Relaxed structures: RuCoNiSi6

Biaxial strain was applied to RuCoNiSi6 in the (001) plane. Positive strain is tensile. Indices refer to the conventional cell of the ordered crystal (Imm2). The atoms and the rest of the lattice relaxed, so that the only stress is the imposed one.

RuCoNiSi6 (Imm2), -1% biaxial strain in the (001) plane, relaxed in PBE (VASP):
{"group": "Imm2", "cell": {"a": 3.774, "b": 5.539, "c": 11.706}, "sites": [["Co", "2a", 0, 0, 0.9968], ["Ni", "2a", 0, 0, 0.3359], ["Ru", "2a", 0, 0, 0.6677], ["Si", "4d", 0, 0.2251, 0.164], ["Si", "4d", 0, 0.2514, 0.8389], ["Si", "4d", 0, 0.2569, 0.497]]}

RuCoNiSi6 (Imm2), -0.5% biaxial strain in the (001) plane, relaxed in PBE (VASP):
{"group": "Imm2", "cell": {"a": 3.793, "b": 5.567, "c": 11.644}, "sites": [["Co", "2a", 0, 0, 0.9967], ["Ni", "2a", 0, 0, 0.3362], ["Ru", "2a", 0, 0, 0.6675], ["Si", "4d", 0, 0.2264, 0.164], ["Si", "4d", 0, 0.2532, 0.8388], ["Si", "4d", 0, 0.2589, 0.497]]}

RuCoNiSi6 (Imm2), +0.5% biaxial strain in the (001) plane, relaxed in PBE (VASP):
{"group": "Imm2", "cell": {"a": 3.831, "b": 5.623, "c": 11.523}, "sites": [["Co", "2a", 0, 0, 0.9965], ["Ni", "2a", 0, 0, 0.3365], ["Ru", "2a", 0, 0, 0.6672], ["Si", "4d", 0, 0.2291, 0.1641], ["Si", "4d", 0, 0.2565, 0.8386], ["Si", "4d", 0, 0.2628, 0.4972]]}

RuCoNiSi6 (Imm2), +1% biaxial strain in the (001) plane, relaxed in PBE (VASP):
{"group": "Imm2", "cell": {"a": 3.85, "b": 5.651, "c": 11.458}, "sites": [["Co", "2a", 0, 0, 0.9965], ["Ni", "2a", 0, 0, 0.3367], ["Ru", "2a", 0, 0, 0.6671], ["Si", "4d", 0, 0.2307, 0.1642], ["Si", "4d", 0, 0.2583, 0.8384], ["Si", "4d", 0, 0.2648, 0.4972]]}

RuCoNiSi6 (Imm2), +1% biaxial strain in the (001) plane, other dimensions held, relaxed in PBE (VASP):
{"group": "Imm2", "cell": {"a": 3.85, "b": 5.651, "c": 11.584}, "sites": [["Co", "2a", 0, 0, 0.9966], ["Ni", "2a", 0, 0, 0.3365], ["Ru", "2a", 0, 0, 0.6672], ["Si", "4d", 0, 0.2292, 0.1641], ["Si", "4d", 0, 0.2562, 0.8385], ["Si", "4d", 0, 0.2629, 0.4973]]}
